Relaxed structures: RbPbI3

Films of RbPbI3 with (010) faces were cut to different thicknesses. Each has the bulk's composition, and bare surfaces. Indices refer to the conventional cell of the ordered crystal (Pnma). The in-plane lattice was held at the bulk's, and all atoms relaxed.

The (010) surface of RbPbI3 (Pnma), 4.7 Å film, relaxed in PBEsol (VASP):
20
Lattice="17.2468 0 0 0 10.2849 0 0 0 15.364" pbc="T T F"
I 5.337 2.359 5.173
I 3.287 7.501 5.173
Pb 7.718 3.642 6.48
Pb 0.906 8.784 6.48
I 16.465 3.405 6.641
I 9.405 8.547 6.641
Rb 2.84 4.336 6.925
Rb 5.783 9.478 6.925
I 10.999 4.542 7.319
I 14.871 9.684 7.319
I 2.376 0.601 8.045
I 6.247 5.743 8.045
Rb 11.464 0.807 8.439
Rb 14.407 5.949 8.439
I 7.842 1.738 8.723
I 0.782 6.88 8.723
Pb 16.341 1.501 8.884
Pb 9.529 6.643 8.884
I 13.96 2.784 10.19
I 11.91 7.926 10.19

The (010) surface of RbPbI3 (Pnma), 7.1 Å film, relaxed in PBEsol (VASP):
30
Lattice="17.2468 0 0 0 10.2849 0 0 0 17.7279" pbc="T T F"
I 11.1 3.602 5.111
I 14.77 8.744 5.111
I 6.798 2.084 5.526
I 1.825 7.227 5.526
Rb 11.829 0.269 6.391
Rb 14.042 5.412 6.391
Pb 8.441 4.245 6.501
Pb 0.183 9.387 6.501
I 0.046 3.581 6.682
I 8.578 8.724 6.682
I 2.345 0.193 8.864
Rb 6.286 0.574 8.864
Pb 16.563 1.764 8.864
I 9.49 2.579 8.864
I 13.575 2.576 8.864
I 6.278 5.335 8.864
Rb 2.337 5.716 8.864
Pb 9.307 6.906 8.864
I 12.295 7.719 8.864
I 16.38 7.722 8.864
I 0.046 3.581 11.046
I 8.578 8.724 11.046
Pb 8.441 4.245 11.227
Pb 0.183 9.387 11.227
Rb 11.829 0.269 11.336
Rb 14.042 5.412 11.336
I 6.798 2.084 12.202
I 1.825 7.227 12.202
I 11.1 3.602 12.617
I 14.77 8.744 12.617

The (010) surface of RbPbI3 (Pnma), 9.5 Å film, relaxed in PBEsol (VASP):
40
Lattice="17.2468 0 0 0 10.2849 0 0 0 20.0919" pbc="T T F"
I 5.042 2.1 6.307
I 3.581 7.243 6.307
I 10.781 4.685 6.374
I 15.089 9.828 6.374
I 16.959 3.578 6.509
I 8.911 8.721 6.509
Pb 7.685 3.432 6.777
Pb 0.938 8.575 6.777
Rb 11.67 0.749 6.984
Rb 14.201 5.892 6.984
Rb 2.904 4.302 8.305
Rb 5.719 9.444 8.305
Pb 16.055 1.599 8.6
Pb 9.815 6.741 8.6
I 1.949 0.355 8.7
I 6.674 5.497 8.7
I 8.657 1.685 9.045
I 17.213 6.827 9.045
I 13.394 3.016 9.205
I 12.476 8.158 9.205
I 4.771 2.127 10.887
I 3.853 7.269 10.887
I 0.033 3.458 11.047
I 8.59 8.6 11.047
I 10.572 4.788 11.392
I 15.298 9.93 11.392
Pb 7.431 3.544 11.492
Pb 1.192 8.686 11.492
Rb 11.528 0.841 11.787
Rb 14.342 5.983 11.787
Rb 3.046 4.393 13.108
Rb 5.577 9.536 13.108
Pb 16.309 1.71 13.314
Pb 9.561 6.853 13.314
I 8.336 1.564 13.583
I 0.288 6.707 13.583
I 2.158 0.457 13.718
I 6.465 5.6 13.718
I 13.666 3.042 13.784
I 12.204 8.185 13.784
